Relaxed structures: Ca8BiSb5

In Ca8BiSb5, one Sb atom in 10 (site 1 of 2) was replaced by Al, In or Sn. All runs used one cell of 28 atoms, in which the atoms and the lattice relaxed.

Ca8BiSb5 (I-4), relaxed in AM05 (SIESTA):
{"group": "I-4", "cell": {"a": 9.452, "c": 9.42}, "sites": [["Bi", "2a", 0, 0, 0], ["Ca", "8g", 0.0748, 0.178, 0.6951], ["Ca", "8g", 0.0756, 0.329, 0.0496], ["Sb", "2d", 0, 0.5, 0.75], ["Sb", "8g", 0.1269, 0.2507, 0.3722]]}

Al substituting for Sb (site 1 of 2) in Ca8BiSb5 (I-4), 1 in 10, relaxed in r2SCAN (our DFT code):
{"group": "P-4", "cell": {"a": 9.562, "c": 9.461}, "sites": [["Al", "1a", 0, 0, 0], ["Bi", "2g", 0, 0.5, 0.2657], ["Ca", "4h", 0.0778, 0.8176, 0.3239], ["Ca", "4h", 0.0815, 0.6571, 0.9564], ["Ca", "4h", 0.178, 0.4335, 0.5618], ["Ca", "4h", 0.3196, 0.4275, 0.2025], ["Sb", "1d", 0.5, 0.5, 0.5], ["Sb", "4h", 0.1212, 0.756, 0.6453], ["Sb", "4h", 0.2425, 0.356, 0.8826]]}

Al substituting for Sb (site 1 of 2) in Ca8BiSb5 (I-4), 1 in 10, relaxed in PBEsol (our DFT code):
{"group": "P-4", "cell": {"a": 9.434, "c": 9.349}, "sites": [["Al", "1a", 0, 0, 0], ["Bi", "2g", 0, 0.5, 0.2643], ["Ca", "4h", 0.0783, 0.8192, 0.3219], ["Ca", "4h", 0.0804, 0.6589, 0.9567], ["Ca", "4h", 0.1778, 0.4323, 0.5603], ["Ca", "4h", 0.322, 0.4262, 0.2017], ["Sb", "1d", 0.5, 0.5, 0.5], ["Sb", "4h", 0.1216, 0.7555, 0.6442], ["Sb", "4h", 0.2435, 0.3579, 0.8814]]}

Al substituting for Sb (site 1 of 2) in Ca8BiSb5 (I-4), 1 in 10, relaxed in AM05 (SIESTA):
{"group": "P-4", "cell": {"a": 9.486, "c": 9.401}, "sites": [["Al", "1a", 0, 0, 0], ["Bi", "2g", 0, 0.5, 0.2635], ["Ca", "4h", 0.0783, 0.8199, 0.3205], ["Ca", "4h", 0.08, 0.6598, 0.9564], ["Ca", "4h", 0.1775, 0.4311, 0.5594], ["Ca", "4h", 0.3227, 0.4259, 0.2016], ["Sb", "1d", 0.5, 0.5, 0.5], ["Sb", "4h", 0.122, 0.7551, 0.6432], ["Sb", "4h", 0.2439, 0.3587, 0.8812]]}

In substituting for Sb (site 1 of 2) in Ca8BiSb5 (I-4), 1 in 10, relaxed in r2SCAN (our DFT code):
{"group": "P-4", "cell": {"a": 9.579, "c": 9.471}, "sites": [["Bi", "2g", 0, 0.5, 0.266], ["Ca", "4h", 0.0782, 0.8162, 0.3264], ["Ca", "4h", 0.0832, 0.654, 0.9565], ["Ca", "4h", 0.1782, 0.4346, 0.5623], ["Ca", "4h", 0.3192, 0.4279, 0.2026], ["In", "1a", 0, 0, 0], ["Sb", "1d", 0.5, 0.5, 0.5], ["Sb", "4h", 0.1212, 0.7566, 0.6468], ["Sb", "4h", 0.2419, 0.3551, 0.8827]]}

In substituting for Sb (site 1 of 2) in Ca8BiSb5 (I-4), 1 in 10, relaxed in PBEsol (our DFT code):
{"group": "P-4", "cell": {"a": 9.453, "c": 9.36}, "sites": [["Bi", "2g", 0, 0.5, 0.2648], ["Ca", "4h", 0.0787, 0.8178, 0.3246], ["Ca", "4h", 0.082, 0.6556, 0.9568], ["Ca", "4h", 0.178, 0.4334, 0.5607], ["Ca", "4h", 0.3216, 0.4267, 0.2019], ["In", "1a", 0, 0, 0], ["Sb", "1d", 0.5, 0.5, 0.5], ["Sb", "4h", 0.1215, 0.7559, 0.6457], ["Sb", "4h", 0.2429, 0.3569, 0.8815]]}

In substituting for Sb (site 1 of 2) in Ca8BiSb5 (I-4), 1 in 10, relaxed in AM05 (SIESTA):
{"group": "P-4", "cell": {"a": 9.508, "c": 9.414}, "sites": [["Bi", "2g", 0, 0.5, 0.264], ["Ca", "4h", 0.0788, 0.8181, 0.324], ["Ca", "4h", 0.0821, 0.6558, 0.9567], ["Ca", "4h", 0.1776, 0.4323, 0.5599], ["Ca", "4h", 0.3223, 0.4264, 0.2018], ["In", "1a", 0, 0, 0], ["Sb", "1d", 0.5, 0.5, 0.5], ["Sb", "4h", 0.1218, 0.7557, 0.6452], ["Sb", "4h", 0.2431, 0.3573, 0.8814]]}

Sn substituting for Sb (site 1 of 2) in Ca8BiSb5 (I-4), 1 in 10, relaxed in r2SCAN (our DFT code):
{"group": "P-4", "cell": {"a": 9.544, "c": 9.464}, "sites": [["Bi", "2g", 0, 0.5, 0.2615], ["Ca", "4h", 0.0766, 0.8224, 0.3137], ["Ca", "4h", 0.0787, 0.6654, 0.9528], ["Ca", "4h", 0.1782, 0.4293, 0.5587], ["Ca", "4h", 0.3231, 0.4267, 0.2015], ["Sb", "1d", 0.5, 0.5, 0.5], ["Sb", "4h", 0.1233, 0.7526, 0.6358], ["Sb", "4h", 0.2465, 0.3643, 0.8802], ["Sn", "1a", 0, 0, 0]]}

Sn substituting for Sb (site 1 of 2) in Ca8BiSb5 (I-4), 1 in 10, relaxed in PBEsol (our DFT code):
{"group": "P-4", "cell": {"a": 9.422, "c": 9.353}, "sites": [["Bi", "2g", 0, 0.5, 0.2601], ["Ca", "4h", 0.0767, 0.8239, 0.3118], ["Ca", "4h", 0.0783, 0.6663, 0.9523], ["Ca", "4h", 0.178, 0.4281, 0.5577], ["Ca", "4h", 0.3248, 0.4258, 0.2012], ["Sb", "1d", 0.5, 0.5, 0.5], ["Sb", "4h", 0.1238, 0.752, 0.6342], ["Sb", "4h", 0.247, 0.3652, 0.8796], ["Sn", "1a", 0, 0, 0]]}

Sn substituting for Sb (site 1 of 2) in Ca8BiSb5 (I-4), 1 in 10, relaxed in AM05 (SIESTA):
{"group": "P-4", "cell": {"a": 9.476, "c": 9.407}, "sites": [["Bi", "2g", 0, 0.5, 0.2593], ["Ca", "4h", 0.077, 0.8244, 0.3109], ["Ca", "4h", 0.0783, 0.6666, 0.9519], ["Ca", "4h", 0.1777, 0.4275, 0.5571], ["Ca", "4h", 0.3254, 0.4255, 0.2012], ["Sb", "1d", 0.5, 0.5, 0.5], ["Sb", "4h", 0.1243, 0.7519, 0.6334], ["Sb", "4h", 0.2472, 0.3657, 0.8795], ["Sn", "1a", 0, 0, 0]]}
